Relaxed structures from a DFT study of SiGe (F-43m) with Ga on 3.12% of the Si sites (7.3×10²⁰ cm⁻³); ordered alloy, periodic array of neutral dopants, at the undoped r2SCAN lattice

They can include metastable forms, forms that only their symmetry keeps from distorting, and reference structures, such as a clean host or a free molecule. Many lattices were held, and may come from another functional.

A doped cell (1 Ga, 32 Ge and 31 Si atoms), relaxed in r2SCAN on the undoped crystal's lattice:
64
Lattice="11.0936 0 0 0 11.0936 0 0 0 11.0936" pbc="T T T"
Ge 0.001 0.003 0
Ge 8.321 2.777 0.006
Ge 5.552 5.547 0.005
Ge 2.778 8.321 0
Si 1.389 1.391 1.387
Si 6.921 1.387 1.384
Si 4.162 4.146 1.384
Si 9.712 4.177 1.383
Si 1.391 6.933 1.388
Si 6.952 6.937 1.383
Si 4.166 9.708 1.387
Si 9.707 9.71 1.387
Ge 8.321 0.009 2.774
Ge 5.542 2.767 2.763
Ge 11.089 2.777 2.774
Ge 2.783 5.547 2.774
Ge 8.334 5.559 2.761
Ge 0.008 8.327 2.774
Ge 5.552 8.315 2.774
Ge 2.772 11.091 2.774
Si 4.162 1.388 4.143
Si 9.712 6.937 4.143
Si 9.711 1.387 4.174
Si 1.39 4.162 4.158
Ga 6.939 4.163 4.155
Si 4.162 6.936 4.174
Si 1.39 9.709 4.158
Si 6.937 9.709 4.158
Ge 5.551 0.009 5.543
Ge 2.783 2.777 5.543
Ge 11.089 5.546 5.543
Ge 2.772 8.327 5.543
Ge 8.321 8.315 5.543
Ge 0.008 11.091 5.543
Ge 8.331 2.767 5.553
Ge 5.542 5.556 5.552
Si 1.391 1.391 6.929
Si 6.952 1.388 6.933
Si 9.711 4.146 6.933
Si 4.162 4.178 6.932
Si 1.389 6.933 6.929
Si 6.921 6.937 6.933
Si 4.166 9.709 6.929
Si 9.707 9.708 6.929
Ge 2.778 0.004 8.317
Ge 0.007 2.778 8.323
Ge 5.551 2.777 8.312
Ge 2.772 5.546 8.323
Ge 8.321 5.547 8.311
Ge 0.002 8.32 8.317
Ge 5.552 8.327 8.323
Ge 8.321 11.091 8.323
Si 4.166 1.391 9.705
Si 9.707 1.391 9.706
Si 1.39 4.162 9.705
Si 6.937 4.162 9.705
Si 4.166 6.933 9.706
Si 9.707 6.933 9.704
Si 1.39 9.709 9.705
Si 6.937 9.709 9.705
Ge 2.772 2.778 11.087
Ge 0.008 5.546 11.087
Ge 8.321 8.327 11.087
Ge 5.552 11.091 11.087
